Sr6Co2C6P5N (Pm)

Sr6Co2C6P5N was derived from Sr3CoC3N3 (P63/m) by replacing 83.3% of the N by P in an ordered pattern.

Method
Structure relaxed by HSE06 in our DFT code. Also run on that structure: G0W0@PBEsol (VASP).

Computing times, on virtual CPUs of a shared AMD EPYC server
Method | k-points | One run
HSE06 (our DFT code) | 3×3×4 | 2.9 min on 4 CPUs
r2SCAN (our DFT code) | 3×3×4 | 2.3 min on 1 CPU
r2SCAN+rVV10 (our DFT code) | 3×3×4 | 2.5 min on 4 CPUs
r2SCAN50 (our DFT code) | 2×2×3 | 4.3 min on 4 CPUs
G0W0@PBEsol (VASP) | 2×2×2 | not given
evGW0@PBEsol (VASP) | 1×1×2 | not given
One run is the wall time to compute the 20-atom cell from scratch, at fixed geometry with those k-points, plus any analysis of its bands, orbitals and charges, which differs between methods. Semilocal runs correct the energies, forces and stresses of r2SCAN50 (our DFT code) for a coarse k-mesh, and a single run's time leaves them out.

The G0W0@PBEsol gap is rough, as its basis and k-mesh aren't fully converged. The properties listed below are for a state with no moment on Co. The formation energy's elemental references include diamond-cubic C and orthorhombic P.

Structure
Monoclinic, Pm (No. 6), with a = 9.115 Å, b = 5.802 Å, c = 9.408 Å, β = 118.6°
C 1a (0.814, 0, 0.508), 1b (0.172, 1/2, 0.471), 1b (0.533, 1/2, 0.697), 1a (0.450, 0, 0.324), 1a (0.676, 0, 0.156), 1b (0.302, 1/2, 0.832)
P 1a (0.980, 0, 0.694), 1b (0.027, 1/2, 0.274), 1b (0.734, 1/2, 0.746), 1a (0.744, 0, 0.018), 1b (0.254, 1/2, 0.983)
N 1a (0.330, 0, 0.347)
Co 1a (0.644, 0, 0.321), 1b (0.332, 1/2, 0.665)
Sr 1a (0.615, 0, 0.662), 1b (0.401, 1/2, 0.354), 1b (0.650, 1/2, 0.042), 1a (0.340, 0, 0.940), 1a (0.049, 0, 0.374), 1b (0.953, 1/2, 0.594)

Properties
Method | Band gap (eV) | Formation energy (eV/atom) | Volume per atom (Å³) | Harmonic-mean electron mass (m_e)
HSE06 | 0.76 | −0.204 | 21.85 | 0.835
G0W0@PBEsol | 1.00 | n/a | n/a | n/a

In HSE06 the gap is indirect. The self-consistent evGW0@PBEsol in the program VASP gives a band gap of 1.19 eV. r2SCAN50 typically makes a semiconductor's gap 2.2 eV too wide. The hybrid r2SCAN50 in our DFT code disagrees on the band gap, giving 2.41 eV. PBEsol in our DFT code disagrees on the harmonic-mean electron mass, giving 1.334 m_e.

Stability
Its HSE06 energy of mixing from Sr3CoC3N3 and Sr3CoC3P3 in the P63/m structure is +6 meV/atom.